Relaxed structures: MoTe2

A uniaxial stress strained a sheet of MoTe2 in its plane, at right angles to a shortest lattice vector. Positive strain is tensile. The atoms and the rest of the lattice relaxed, so that the only stress is the imposed one.

A sheet of MoTe2, +1.5% uniaxial strain in its plane, at right angles to a shortest lattice vector, relaxed in LDA:
3
Lattice="0 3.4564 0 -3.0474 -1.7282 0 0 0 16.6201" pbc="T T F"
Te -2.029 0 6.523
Mo -0.006 0 8.31
Te -2.029 0 10.097

A sheet of MoTe2, +3% uniaxial strain in its plane, at right angles to a shortest lattice vector, relaxed in LDA:
3
Lattice="0 3.4468 0 -3.0925 -1.7234 0 0 0 16.6201" pbc="T T F"
Te -2.056 0 6.532
Mo -0.011 0 8.31
Te -2.056 0 10.088

A sheet of MoTe2, +4.5% uniaxial strain in its plane, at right angles to a shortest lattice vector, relaxed in LDA:
3
Lattice="0 3.4378 0 -3.1375 -1.7189 0 0 0 16.6201" pbc="T T F"
Te -2.083 0 6.54
Mo -0.016 0 8.31
Te -2.083 0 10.08

A sheet of MoTe2, +4.5% uniaxial strain in its plane, at right angles to a shortest lattice vector, other dimensions held, relaxed in LDA:
3
Lattice="0 3.4669 0 -3.1375 -1.7334 0 0 0 16.6201" pbc="T T F"
Te -2.085 0 6.545
Mo -0.014 0 8.31
Te -2.085 0 10.075
